Relaxed structures: TiNb2CN2

Films of TiNb2CN2 with (10-10) faces were cut to different thicknesses. Each has the bulk's composition, and bare surfaces. Indices refer to the conventional cell of the ordered crystal (P-3m1). The in-plane lattice was held at the bulk's, and all atoms relaxed.

The (10-10) surface of TiNb2CN2 (P-3m1), 5.4 Å film, relaxed in PBE (VASP):
12
Lattice="3.1023 0 0 0 7.6173 0 0 0 17.4778" pbc="T T F"
N 0 6.547 6.693
Nb 0 2.461 6.758
C 1.551 3.723 7.268
Ti 1.551 7.391 7.416
Nb 0 5.03 8.13
N 0 1.245 8.337
N 1.551 6.372 9.141
Nb 1.551 2.587 9.347
Ti 0 0.226 10.062
C 0 3.895 10.21
Nb 1.551 5.157 10.719
N 1.551 1.071 10.785

The (10-10) surface of TiNb2CN2 (P-3m1), 8.1 Å film, relaxed in PBE (VASP):
18
Lattice="3.1023 0 0 0 7.6173 0 0 0 20.1645" pbc="T T F"
Nb 0 2.436 6.733
N 0 6.521 6.745
C 1.551 3.731 7.231
Ti 1.551 7.417 7.412
Nb 0 4.983 8.156
N 0 1.203 8.343
Nb 1.551 2.548 9.245
N 1.551 6.393 9.171
Ti 0 0 10.082
C 0 3.809 10.082
Nb 1.551 5.07 10.919
N 1.551 1.224 10.994
N 0 6.415 11.822
Nb 0 2.634 12.009
Ti 1.551 0.2 12.753
C 1.551 3.886 12.934
N 0 1.096 13.42
Nb 0 5.181 13.431

The (10-10) surface of TiNb2CN2 (P-3m1), 10.7 Å film, relaxed in PBE (VASP):
24
Lattice="3.1023 0 0 0 7.6173 0 0 0 22.8512" pbc="T T F"
N 0 6.477 6.741
Nb 0 2.426 6.754
C 1.551 3.737 7.231
Ti 1.551 7.365 7.407
Nb 0 4.966 8.179
N 0 1.179 8.322
N 1.551 6.383 9.185
Nb 1.551 2.52 9.251
Ti 0 0.079 10.055
C 0 3.822 10.087
N 1.551 1.175 11.012
Nb 1.551 5.053 10.958
N 0 6.443 11.839
Nb 0 2.564 11.893
C 1.551 3.795 12.764
Ti 1.551 7.538 12.796
Nb 0 5.097 13.6
N 0 1.235 13.666
N 1.551 6.438 14.53
Nb 1.551 2.651 14.673
Ti 0 0.252 15.444
C 0 3.88 15.62
N 1.551 1.14 16.111
Nb 1.551 5.191 16.097
